Computed properties of SnTaMoSe6 (P3m1)

This crystal was modelled from SnVMoSe6 (P3m1; itself made from SnSe2 by substitution) by replacing V by Nb, then replacing Nb by Ta.

rev-vdW-DF2: plane-wave DFT (VASP), gave the structure

Computing times, on virtual CPUs of a shared server
Method | k-points | One run
rev-vdW-DF2 (VASP) | 10×10×2 | not given
r2SCAN (GPAW) | 10×10×2 | 14 min on 8 CPUs
One run is the wall time to compute the 9-atom cell from scratch, at fixed geometry with those k-points, plus any analysis of its bands, orbitals and charges, which differs between methods.

A machine-learned potential finds that this structure, once disturbed, distorts and gains at least 56 meV per atom. The density of states is a broadened average over interpolated bands, and can be 20% or more from the value at the Fermi level itself.

Method | Formation energy (eV/atom) | Volume per atom (Å³) | Density of states at E_F (states/eV per atom)
rev-vdW-DF2 | −0.448 | 22.69 | 0.40

It has no band gap in rev-vdW-DF2, and the states at the Fermi level are mainly Mo d, Ta d and Se p.

Trigonal, P3m1 (No. 156), with a = 3.575 Å, c = 18.447 Å
Ta 1a (0, 0, 0.6628)
Se 1c (2/3, 1/3, 0.2500), 1b (1/3, 2/3, 0.0942), 1c (2/3, 1/3, 0.5749), 1b (1/3, 2/3, 0.4201), 1c (2/3, 1/3, 0.9102), 1b (1/3, 2/3, 0.7505)
Mo 1a (0, 0, 0.3350)
Sn 1a (0, 0, 0.0022)